Relaxed structures: Sr2MoO4

Shear strain was applied to Sr2MoO4 between [001] and [100]. The strain is the decrease of the right angle between them, in hundredths of a radian. Indices refer to the conventional cell of the ordered crystal (I4/mmm). Only the atoms relaxed in the strained cells.

Sr2MoO4 (I4/mmm), +2.25% shear strain between [001] and [100], relaxed in PBEsol (VASP):
{"group": "C2/m", "cell": {"a": 13.336, "b": 3.879, "c": 3.879, "beta": 105.62}, "sites": [["Mo", "2a", 0, 0, 0], ["O", "2b", 0, 0.5, 0], ["O", "2c", 0, 0, 0.5], ["O", "4i", 0.1634, 0, 0.1598], ["Sr", "4i", 0.149, 0.5, 0.6479]]}

Sr2MoO4 (I4/mmm), +4.5% shear strain between [001] and [100], relaxed in PBEsol (VASP):
{"group": "C2/m", "cell": {"a": 13.254, "b": 3.879, "c": 3.88, "beta": 104.42}, "sites": [["Mo", "2a", 0, 0, 0], ["O", "2b", 0, 0.5, 0], ["O", "2c", 0, 0, 0.5], ["O", "4i", 0.1634, 0, 0.1561], ["Sr", "4i", 0.1491, 0.5, 0.6467]]}

Sr2MoO4 (I4/mmm), +6.75% shear strain between [001] and [100], relaxed in PBEsol (VASP):
{"group": "C2/m", "cell": {"a": 13.174, "b": 3.879, "c": 3.881, "beta": 103.23}, "sites": [["Mo", "2a", 0, 0, 0], ["O", "2b", 0, 0.5, 0], ["O", "2c", 0, 0, 0.5], ["O", "4i", 0.1635, 0, 0.1523], ["Sr", "4i", 0.1493, 0.5, 0.6455]]}
